Crystal record: Ta2Mo3S10 (Cm)

The starting structure is that of MoS2 (R3m), with 2/5 of the Mo replaced by Ta in one ordered arrangement.

Method
Our DFT code relaxed the cell in r2SCAN+D3(BJ), with our DFT code's soft PAW datasets, plane waves to 500 eV, Gaussian smearing of 0.1 eV. That geometry also served for the hybrid HSE06+D3(BJ) (our DFT code).

Computing times, on virtual CPUs of a shared AMD EPYC server
Method | k-points | One run
r2SCAN+D3(BJ) (our DFT code) | 10×5×10 | 2.1 min on 4 CPUs
r2SCAN+D3(BJ) (VASP) | 10×5×10 | not given
r2SCAN+SOC (our DFT code) | 10×5×10 | 3.1 min on 8 CPUs
HSE06+D3(BJ) (our DFT code) | 10×5×10 | 3.7 min on 16 CPUs
HISS (our DFT code) | 10×5×10 | 3.3 min on 16 CPUs
One run is the wall time to compute the 15-atom cell from scratch, at fixed geometry with those k-points, plus any analysis of its bands, orbitals and charges, which differs between methods.

The formation energy's elemental references include the S8 molecule. HSE06+D3(BJ) tends to make a metal's bands too wide and its moments too large, so a GGA is often nearer to measurement. The density of states is a broadened average over interpolated bands, and can be 20% or more from the value at the Fermi level itself. The k-mesh alone can make changes of about 3% in the density of states, so its trend here is hardly resolved.

Structure
The crystal is monoclinic (Cm). Its primitive cell in POSCAR format:
Ta2Mo3S10
1.0
0 3.2451 0
-0.1033 0 7.0913
11.9425 -1.6225 0.4783
S Mo Ta
10 3 2
Direct
0.7678 0.2783 0.5357
0.6992 0.6568 0.3985
0.1654 0.0778 0.3307
0.098 0.45 0.1961
0.5668 0.8802 0.1337
0.4995 0.2525 0.9989
0.969 0.6809 0.938
0.9007 0.0599 0.8014
0.3664 0.481 0.7328
0.2991 0.8522 0.5983
0.001 0.0023 0.0021
0.7994 0.5999 0.5989
0.5984 0.1974 0.1967
0.4011 0.8038 0.8021
0.2001 0.4012 0.4003

Properties
Method | Formation energy (eV/atom) | Volume per atom (Å³) | Density of states within 0.4 eV of E_F (states/eV per atom)
r2SCAN+D3(BJ) | −1.149 | 18.33 | 0.32
HSE06+D3(BJ) | n/a | n/a | 0.23

It has no band gap in r2SCAN+D3(BJ), and the states at the Fermi level are mainly Mo d, Ta d and S p. It has none in HSE06+D3(BJ) or HISS either.

Experiment
A sample of this composition has been made, with a cell that fits P63/mmc (Hotje et al., 2005).